Relaxed structures: ZrNi2Si2

In ZrNi2Si2, a fraction x of the Zr atoms was replaced by Ti. Every composition used one cell of 10 atoms with 2 of these sites, and the atoms and the lattice relaxed.

ZrNi2Si2 (Fmmm), relaxed in AM05 (VASP):
{"group": "Fmmm", "cell": {"a": 5.266, "b": 5.269, "c": 9.632}, "sites": [["Ni", "8f", 0.25, 0.25, 0.25], ["Si", "8i", 0, 0, 0.38], ["Zr", "4a", 0, 0, 0]]}

ZrNi2Si2 (Fmmm), relaxed in MS-B86bl (VASP):
{"group": "Fmmm", "cell": {"a": 5.313, "b": 5.315, "c": 9.62}, "sites": [["Ni", "8f", 0.25, 0.25, 0.25], ["Si", "8i", 0, 0, 0.3794], ["Zr", "4a", 0, 0, 0]]}

ZrNi2Si2 (Fmmm), relaxed in SCAN (VASP):
{"group": "Fmmm", "cell": {"a": 5.313, "b": 5.319, "c": 9.487}, "sites": [["Ni", "8f", 0.25, 0.25, 0.25], ["Si", "8i", 0, 0, 0.3778], ["Zr", "4a", 0, 0, 0]]}

ZrNi2Si2 (Fmmm), relaxed in LDA (CP2K):
{"group": "Fmmm", "cell": {"a": 5.224, "b": 5.228, "c": 9.532}, "sites": [["Ni", "8f", 0.25, 0.25, 0.25], ["Si", "8i", 0, 0, 0.3798], ["Zr", "4a", 0, 0, 0]]}

ZrTiNi4Si4 (Cmmm), relaxed in r2SCAN (our DFT code):
{"group": "Cmmm", "cell": {"a": 5.209, "b": 9.731, "c": 5.202}, "sites": [["Ni", "8m", 0.25, 0.25, 0.249], ["Si", "4i", 0, 0.3823, 0], ["Si", "4j", 0, 0.1183, 0.5], ["Ti", "2a", 0, 0, 0], ["Zr", "2c", 0, 0.5, 0.5]]}

ZrTiNi4Si4 (Cmmm), relaxed in AM05 (VASP):
{"group": "Cmmm", "cell": {"a": 5.172, "b": 9.736, "c": 5.166}, "sites": [["Ni", "8m", 0.25, 0.25, 0.2491], ["Si", "4i", 0, 0.3829, 0], ["Si", "4j", 0, 0.1176, 0.5], ["Ti", "2a", 0, 0, 0], ["Zr", "2c", 0, 0.5, 0.5]]}

ZrTiNi4Si4 (Cmmm), relaxed in MS-B86bl (VASP):
{"group": "Cmmm", "cell": {"a": 5.222, "b": 9.724, "c": 5.208}, "sites": [["Ni", "8m", 0.25, 0.25, 0.2491], ["Si", "4i", 0, 0.3824, 0], ["Si", "4j", 0, 0.1181, 0.5], ["Ti", "2a", 0, 0, 0], ["Zr", "2c", 0, 0.5, 0.5]]}

ZrTiNi4Si4 (Cmmm), relaxed in SCAN (VASP):
{"group": "Cmmm", "cell": {"a": 5.217, "b": 9.602, "c": 5.203}, "sites": [["Ni", "8m", 0.25, 0.25, 0.2493], ["Si", "4i", 0, 0.3811, 0], ["Si", "4j", 0, 0.1194, 0.5], ["Ti", "2a", 0, 0, 0], ["Zr", "2c", 0, 0.5, 0.5]]}

ZrTiNi4Si4 (Cmmm), relaxed in HSE06 (our DFT code):
{"group": "Cmmm", "cell": {"a": 5.216, "b": 9.643, "c": 5.212}, "sites": [["Ni", "8m", 0.25, 0.25, 0.249], ["Si", "4i", 0, 0.3814, 0], ["Si", "4j", 0, 0.1193, 0.5], ["Ti", "2a", 0, 0, 0], ["Zr", "2c", 0, 0.5, 0.5]]}

ZrTiNi4Si4 (Cmmm), relaxed in HISS (our DFT code):
{"group": "Cmmm", "cell": {"a": 5.207, "b": 9.546, "c": 5.207}, "sites": [["Ni", "8m", 0.25, 0.25, 0.2489], ["Si", "4i", 0, 0.3806, 0], ["Si", "4j", 0, 0.1201, 0.5], ["Ti", "2a", 0, 0, 0], ["Zr", "2c", 0, 0.5, 0.5]]}

ZrTiNi4Si4 (Cmmm), relaxed in LDA (CP2K):
{"group": "Cmmm", "cell": {"a": 5.132, "b": 9.624, "c": 5.126}, "sites": [["Ni", "8m", 0.25, 0.25, 0.249], ["Si", "4i", 0, 0.3828, 0], ["Si", "4j", 0, 0.1178, 0.5], ["Ti", "2a", 0, 0, 0], ["Zr", "2c", 0, 0.5, 0.5]]}

TiNi2Si2 (Fmmm), relaxed in r2SCAN (our DFT code):
{"group": "Fmmm", "cell": {"a": 5.074, "b": 5.076, "c": 9.882}, "sites": [["Ni", "8f", 0.25, 0.25, 0.25], ["Si", "8i", 0, 0, 0.3855], ["Ti", "4a", 0, 0, 0]]}

TiNi2Si2 (Fmmm), relaxed in PBEsol (our DFT code):
{"group": "Fmmm", "cell": {"a": 5.051, "b": 5.053, "c": 9.889}, "sites": [["Ni", "8f", 0.25, 0.25, 0.25], ["Si", "8i", 0, 0, 0.3859], ["Ti", "4a", 0, 0, 0]]}

TiNi2Si2 (Fmmm), relaxed in AM05 (VASP):
{"group": "Fmmm", "cell": {"a": 5.037, "b": 5.039, "c": 9.901}, "sites": [["Ni", "8f", 0.25, 0.25, 0.25], ["Si", "8i", 0, 0, 0.3862], ["Ti", "4a", 0, 0, 0]]}

TiNi2Si2 (Fmmm), relaxed in MS-B86bl (VASP):
{"group": "Fmmm", "cell": {"a": 5.087, "b": 5.089, "c": 9.878}, "sites": [["Ni", "8f", 0.25, 0.25, 0.25], ["Si", "8i", 0, 0, 0.3856], ["Ti", "4a", 0, 0, 0]]}

TiNi2Si2 (Fmmm), relaxed in HSE06 (our DFT code):
{"group": "Fmmm", "cell": {"a": 5.061, "b": 5.072, "c": 9.838}, "sites": [["Ni", "8f", 0.25, 0.25, 0.25], ["Si", "8i", 0, 0, 0.3851], ["Ti", "4a", 0, 0, 0]]}

TiNi2Si2 (Fmmm), relaxed in HISS (our DFT code):
{"group": "Fmmm", "cell": {"a": 5.038, "b": 5.051, "c": 9.773}, "sites": [["Ni", "8f", 0.25, 0.25, 0.25], ["Si", "8i", 0, 0, 0.3848], ["Ti", "4a", 0, 0, 0]]}

TiNi2Si2 (Fmmm), relaxed in LDA (CP2K):
{"group": "Fmmm", "cell": {"a": 4.999, "b": 5.001, "c": 9.781}, "sites": [["Ni", "8f", 0.25, 0.25, 0.25], ["Si", "8i", 0, 0, 0.3861], ["Ti", "4a", 0, 0, 0]]}
